Computed properties of Pb2SnZrS2O4 (I4/m)

This crystal was derived from Sr2HfTiO6 (I4/m; itself made from SrTiO3 by substitution) by replacing Ti by Zr, then replacing 33.3% of the O by S in an ordered pattern, then replacing Hf by Sn, then replacing Sr by Pb.

LDA: plane-wave DFT (VASP), gave the structure
HSE06@PBE: hybrid DFT (GPAW), at the LDA geometry
MACE-MPA-0: machine-learned potential, relaxed for itself

Computing times, on virtual CPUs of a shared server
Method | k-points | One run
LDA (VASP) | 5×5×5 | not given
HSE06@PBE (GPAW) | 3×3×3 | 3 min on 4 CPUs
MACE-MPA-0 | n/a | under 1 s on 1 CPU
One run is the wall time to compute the 10-atom cell from scratch, at fixed geometry with those k-points, plus any analysis of its bands, orbitals and charges, which differs between methods.

A machine-learned potential finds that this structure, once disturbed, distorts and gains at least 62 meV per atom. Spin-orbit coupling is left out of the properties listed below, though the crystal holds Pb. The formation energy's elemental references include the S8 molecule.

Property | LDA | HSE06@PBE | MACE-MPA-0
Band gap (eV) | 0.99 | 1.67 | n/a
Formation energy (eV/atom) | −1.721 | n/a | −1.528
Volume per atom (Å³) | 16.32 | n/a | 17.53
Harmonic-mean electron mass (m_e) | 0.189 | n/a | n/a

In LDA the gap is direct; the valence edge is mainly S p and Pb s.

At 0 K, MACE-MPA-0 finds it unstable, with imaginary vibration at the zone centre (down to 126i cm⁻¹).

The crystal is tetragonal (I4/m). Its primitive cell in POSCAR format:
Pb2SnZrS2O4
1.0
-2.8421 2.8421 5.0513
2.8421 -2.8421 5.0513
2.8421 2.8421 -5.0513
O S Zr Pb Sn
4 2 1 2 1
Direct
0.804 0.3036 0.1076
0.3036 0.196 0.4995
0.6964 0.804 0.5005
0.196 0.6964 0.8924
0.7472 0.7472 0
0.2528 0.2528 0
0 0 0
0.75 0.25 0.5
0.25 0.75 0.5
0.5 0.5 0